Crystal record: KNaVNbO6 (Pmmm)

KNaVNbO6 was built from Li2TaNbO6 (P4/m; itself made from LiTaO3 by substitution) by replacing Li by Na, then replacing 50% of the Na by K in an ordered pattern, then replacing Ta by V.

How was it computed?
We optimised the atoms and lattice with plane-wave PBE in VASP, keeping the symmetry. We then ran rSCAN (VASP) on the result. For comparison we relaxed it with the machine-learned potential SevenNet-l3i5.

Computing times, on virtual CPUs of a shared server
Method | k-points | One run
PBE (VASP) | 5×5×8 | 2.7 min on 1 CPU
rSCAN (VASP) | 5×5×8 | 3.8 min on 2 CPUs
SevenNet-l3i5 | n/a | under 1 s on 1 CPU
One run is the wall time to compute the 10-atom cell from scratch, at fixed geometry with those k-points, plus any analysis of its bands, orbitals and charges, which differs between methods.

A machine-learned potential finds that this structure, once disturbed, distorts and gains at least 49 meV per atom.

Where are the atoms?
The crystal is orthorhombic (Pmmm). Its primitive cell in extended XYZ format, in Å:
10
Lattice="-5.5059 0 0 0 -5.5009 0 0 0 3.9208" pbc="T T T"
K -2.753 0 1.96
Na 0 -2.75 1.96
O 0 0 1.96
O -4.107 -1.428 0
O -1.399 -1.428 0
O -2.753 -2.75 1.96
O -4.107 -4.073 0
O -1.399 -4.073 0
Nb 0 0 0
V -2.753 -2.75 0

Nb has 6 O at 1.96 to 2.00 Å; V has 6 O at 1.89 to 1.96 Å.

What is known of its stability?
At 0 K, PBE finds it unstable, with imaginary vibration at the zone centre (down to 568i cm⁻¹).

What does the calculation predict?
Property | Method and value
Band gap (eV) | PBE gives 0.53, rSCAN gives 0.74
Formation energy (eV/atom) | PBE gives −2.312
Volume per atom (Å³) | PBE gives 11.88, SevenNet-l3i5 gives 12.12
Bulk modulus (GPa) | SevenNet-l3i5 gives 175
Highest TO phonon at Γ (cm⁻¹) | PBE gives 812, SevenNet-l3i5 gives 821

In PBE the gap is indirect; the valence edge is mainly O p; the conduction edge is mainly V d and Nb d.